Relaxed structures: Al3NPAs

Biaxial strain was applied to Al3NPAs in the (0001) plane. Positive strain is tensile. Indices refer to the conventional cell of the ordered crystal (P3m1). The atoms and the rest of the lattice relaxed, so that the only stress is the imposed one.

Al3NPAs (P3m1), relaxed in PBEsol (GPAW):
{"group": "P3m1", "cell": {"a": 3.661, "c": 9.108}, "sites": [["Al", "1a", 0, 0, 0.0433], ["Al", "1b", "1/3", "2/3", 0.3038], ["Al", "1c", "2/3", "1/3", 0.6611], ["As", "1c", "2/3", "1/3", 0.9282], ["N", "1a", 0, 0, 0.2515], ["P", "1b", "1/3", "2/3", 0.562]]}

Al3NPAs (P3m1), relaxed in PBE (VASP):
{"group": "P3m1", "cell": {"a": 3.69, "c": 9.148}, "sites": [["Al", "1a", 0, 0, 0.0432], ["Al", "1b", "1/3", "2/3", 0.3044], ["Al", "1c", "2/3", "1/3", 0.6604], ["As", "1c", "2/3", "1/3", 0.9284], ["N", "1a", 0, 0, 0.2508], ["P", "1b", "1/3", "2/3", 0.5627]]}

Al3NPAs (P3m1), relaxed in LDA (CP2K):
{"group": "P3m1", "cell": {"a": 3.629, "c": 9.013}, "sites": [["Al", "1a", 0, 0, 0.0427], ["Al", "1b", "1/3", "2/3", 0.3041], ["Al", "1c", "2/3", "1/3", 0.6613], ["As", "1c", "2/3", "1/3", 0.9288], ["N", "1a", 0, 0, 0.2505], ["P", "1b", "1/3", "2/3", 0.5627]]}

Al3NPAs (P3m1), -1% biaxial strain in the (0001) plane, relaxed in PBEsol (GPAW):
{"group": "P3m1", "cell": {"a": 3.624, "c": 9.178}, "sites": [["Al", "1a", 0, 0, 0.0455], ["Al", "1b", "1/3", "2/3", 0.3039], ["Al", "1c", "2/3", "1/3", 0.6614], ["As", "1c", "2/3", "1/3", 0.9268], ["N", "1a", 0, 0, 0.2518], ["P", "1b", "1/3", "2/3", 0.5606]]}

Al3NPAs (P3m1), -1% biaxial strain in the (0001) plane, relaxed in PBE (VASP):
{"group": "P3m1", "cell": {"a": 3.653, "c": 9.205}, "sites": [["Al", "1a", 0, 0, 0.0448], ["Al", "1b", "1/3", "2/3", 0.3045], ["Al", "1c", "2/3", "1/3", 0.6609], ["As", "1c", "2/3", "1/3", 0.9273], ["N", "1a", 0, 0, 0.251], ["P", "1b", "1/3", "2/3", 0.5615]]}

Al3NPAs (P3m1), -1% biaxial strain in the (0001) plane, relaxed in r2SCAN (VASP):
{"group": "P3m1", "cell": {"a": 3.625, "c": 9.119}, "sites": [["Al", "1a", 0, 0, 0.0431], ["Al", "1b", "1/3", "2/3", 0.3051], ["Al", "1c", "2/3", "1/3", 0.6622], ["As", "1c", "2/3", "1/3", 0.9277], ["N", "1a", 0, 0, 0.2499], ["P", "1b", "1/3", "2/3", 0.562]]}

Al3NPAs (P3m1), -1% biaxial strain in the (0001) plane, relaxed in LDA (CP2K):
{"group": "P3m1", "cell": {"a": 3.593, "c": 9.057}, "sites": [["Al", "1a", 0, 0, 0.0436], ["Al", "1b", "1/3", "2/3", 0.3043], ["Al", "1c", "2/3", "1/3", 0.6621], ["As", "1c", "2/3", "1/3", 0.9279], ["N", "1a", 0, 0, 0.2505], ["P", "1b", "1/3", "2/3", 0.5616]]}

Al3NPAs (P3m1), +1% biaxial strain in the (0001) plane, relaxed in PBEsol (GPAW):
{"group": "P3m1", "cell": {"a": 3.697, "c": 9.062}, "sites": [["Al", "1a", 0, 0, 0.0425], ["Al", "1b", "1/3", "2/3", 0.3035], ["Al", "1c", "2/3", "1/3", 0.6602], ["As", "1c", "2/3", "1/3", 0.929], ["N", "1a", 0, 0, 0.2516], ["P", "1b", "1/3", "2/3", 0.5631]]}

Al3NPAs (P3m1), +1% biaxial strain in the (0001) plane, relaxed in PBE (VASP):
{"group": "P3m1", "cell": {"a": 3.727, "c": 9.102}, "sites": [["Al", "1a", 0, 0, 0.0423], ["Al", "1b", "1/3", "2/3", 0.3042], ["Al", "1c", "2/3", "1/3", 0.6597], ["As", "1c", "2/3", "1/3", 0.9292], ["N", "1a", 0, 0, 0.2508], ["P", "1b", "1/3", "2/3", 0.5638]]}

Al3NPAs (P3m1), +1% biaxial strain in the (0001) plane, relaxed in r2SCAN (VASP):
{"group": "P3m1", "cell": {"a": 3.698, "c": 9.035}, "sites": [["Al", "1a", 0, 0, 0.0416], ["Al", "1b", "1/3", "2/3", 0.3045], ["Al", "1c", "2/3", "1/3", 0.6604], ["As", "1c", "2/3", "1/3", 0.9293], ["N", "1a", 0, 0, 0.2501], ["P", "1b", "1/3", "2/3", 0.564]]}

Al3NPAs (P3m1), +1% biaxial strain in the (0001) plane, relaxed in LDA (CP2K):
{"group": "P3m1", "cell": {"a": 3.666, "c": 8.97}, "sites": [["Al", "1a", 0, 0, 0.0419], ["Al", "1b", "1/3", "2/3", 0.3038], ["Al", "1c", "2/3", "1/3", 0.6605], ["As", "1c", "2/3", "1/3", 0.9296], ["N", "1a", 0, 0, 0.2505], ["P", "1b", "1/3", "2/3", 0.5638]]}

Al3NPAs (P3m1), +2% biaxial strain in the (0001) plane, relaxed in PBEsol (GPAW):
{"group": "P3m1", "cell": {"a": 3.734, "c": 9.016}, "sites": [["Al", "1a", 0, 0, 0.0417], ["Al", "1b", "1/3", "2/3", 0.3033], ["Al", "1c", "2/3", "1/3", 0.6593], ["As", "1c", "2/3", "1/3", 0.9298], ["N", "1a", 0, 0, 0.2516], ["P", "1b", "1/3", "2/3", 0.5642]]}

Al3NPAs (P3m1), +2% biaxial strain in the (0001) plane, relaxed in PBE (VASP):
{"group": "P3m1", "cell": {"a": 3.764, "c": 9.06}, "sites": [["Al", "1a", 0, 0, 0.0415], ["Al", "1b", "1/3", "2/3", 0.304], ["Al", "1c", "2/3", "1/3", 0.6589], ["As", "1c", "2/3", "1/3", 0.93], ["N", "1a", 0, 0, 0.2508], ["P", "1b", "1/3", "2/3", 0.5648]]}

Al3NPAs (P3m1), +2% biaxial strain in the (0001) plane, relaxed in r2SCAN (VASP):
{"group": "P3m1", "cell": {"a": 3.735, "c": 8.994}, "sites": [["Al", "1a", 0, 0, 0.0408], ["Al", "1b", "1/3", "2/3", 0.3043], ["Al", "1c", "2/3", "1/3", 0.6596], ["As", "1c", "2/3", "1/3", 0.9301], ["N", "1a", 0, 0, 0.25], ["P", "1b", "1/3", "2/3", 0.5651]]}

Al3NPAs (P3m1), +2% biaxial strain in the (0001) plane, relaxed in LDA (CP2K):
{"group": "P3m1", "cell": {"a": 3.702, "c": 8.927}, "sites": [["Al", "1a", 0, 0, 0.0411], ["Al", "1b", "1/3", "2/3", 0.3035], ["Al", "1c", "2/3", "1/3", 0.6596], ["As", "1c", "2/3", "1/3", 0.9304], ["N", "1a", 0, 0, 0.2505], ["P", "1b", "1/3", "2/3", 0.5648]]}

Al3NPAs (P3m1), +2% biaxial strain in the (0001) plane, other dimensions held, relaxed in PBEsol (GPAW):
{"group": "P3m1", "cell": {"a": 3.734, "c": 9.109}, "sites": [["Al", "1a", 0, 0, 0.042], ["Al", "1b", "1/3", "2/3", 0.3038], ["Al", "1c", "2/3", "1/3", 0.66], ["As", "1c", "2/3", "1/3", 0.9296], ["N", "1a", 0, 0, 0.2508], ["P", "1b", "1/3", "2/3", 0.5638]]}

Al3NPAs (P3m1), +2% biaxial strain in the (0001) plane, other dimensions held, relaxed in PBE (VASP):
{"group": "P3m1", "cell": {"a": 3.764, "c": 9.146}, "sites": [["Al", "1a", 0, 0, 0.0418], ["Al", "1b", "1/3", "2/3", 0.3044], ["Al", "1c", "2/3", "1/3", 0.6595], ["As", "1c", "2/3", "1/3", 0.9299], ["N", "1a", 0, 0, 0.25], ["P", "1b", "1/3", "2/3", 0.5645]]}

Al3NPAs (P3m1), +2% biaxial strain in the (0001) plane, other dimensions held, relaxed in r2SCAN (VASP):
{"group": "P3m1", "cell": {"a": 3.735, "c": 9.077}, "sites": [["Al", "1a", 0, 0, 0.0411], ["Al", "1b", "1/3", "2/3", 0.3047], ["Al", "1c", "2/3", "1/3", 0.6602], ["As", "1c", "2/3", "1/3", 0.9299], ["N", "1a", 0, 0, 0.2492], ["P", "1b", "1/3", "2/3", 0.5647]]}

Al3NPAs (P3m1), +2% biaxial strain in the (0001) plane, other dimensions held, relaxed in LDA (CP2K):
{"group": "P3m1", "cell": {"a": 3.702, "c": 9.012}, "sites": [["Al", "1a", 0, 0, 0.0414], ["Al", "1b", "1/3", "2/3", 0.304], ["Al", "1c", "2/3", "1/3", 0.6602], ["As", "1c", "2/3", "1/3", 0.9302], ["N", "1a", 0, 0, 0.2498], ["P", "1b", "1/3", "2/3", 0.5645]]}
